Computed properties of Li2PbSe2 (P-3m1)

Li2PbSe2 was modelled from Na2PbSe2 (P-3m1) by replacing Na by Li.

How was it computed?
We optimised the atoms and lattice with plane-wave HSE06 in VASP, keeping the symmetry. For comparison we relaxed it with r2SCAN (VASP).

Computing times, on virtual CPUs of a shared Intel Xeon server
Method | k-points | One run
HSE06 (VASP) | 5×5×3 | not given
r2SCAN (VASP) | 7×7×4 | not given
r2SCAN+D3(BJ) (GPAW) | 7×7×4 | 2.1 min on 2 CPUs
TASK (VASP) | 7×7×4 | not given
r2SCANh (VASP) | 4×4×2 | not given
One run is the wall time to compute the 5-atom cell from scratch, at fixed geometry with those k-points, plus any analysis of its bands, orbitals and charges, which differs between methods. Semilocal runs correct the energies, forces and stresses of HSE06 (VASP) for a coarse k-mesh, and a single run's time leaves them out.

Spin-orbit coupling is left out of the properties listed below, though the crystal holds Pb. For the thermal conductivity, force constants were fitted to randomly displaced supercells, with k-meshes of their own, for the phonons' Boltzmann equation with three-phonon, four-phonon and isotope scattering. The crystal is perfect, ordered and at its 0 K volume, and conduction and scattering by electrons are left out. With r2SCAN or PBEsol, half of about 90 measured crystals came within a fifth and nine in ten within a factor of 2, not counting the softest and most anharmonic, for which no value is given. Heat that tunnels between modes is added, by Wigner's formula. Where no program gave Born charges under r2SCAN, PBEsol's were used, which in eleven tests changed a value by up to 4%.

Where are the atoms?
data_Li2PbSe2
_symmetry_space_group_name_H-M 'P-3m1'
_symmetry_Int_Tables_number 164
_cell_length_a 4.299
_cell_length_b 4.299
_cell_length_c 7.103
_cell_angle_alpha 90
_cell_angle_beta 90
_cell_angle_gamma 120
loop_
_atom_site_label
_atom_site_fract_x
_atom_site_fract_y
_atom_site_fract_z
Li1 0.3333 0.6667 0.3741
Se1 0.6667 0.3333 0.2611
Pb1 0 0 0

What does the calculation predict?
Property | HSE06 | r2SCAN
Band gap (eV) | 2.18 | 1.99
Formation energy (eV/atom) | −1.057 | −1.122
Volume per atom (Å³) | 22.73 | 22.85
Mean lattice thermal conductivity at 300 K (W/(m K)) | n/a | 1.80

In HSE06 the gap is direct. TASK in the program VASP disagrees on the band gap, giving 2.94 eV. LDA in the program Quantum ESPRESSO disagrees on the band gap, giving 1.39 eV.

What is known of its stability?
At 0 K, PBEsol in the program VASP finds no imaginary vibration at the zone centre.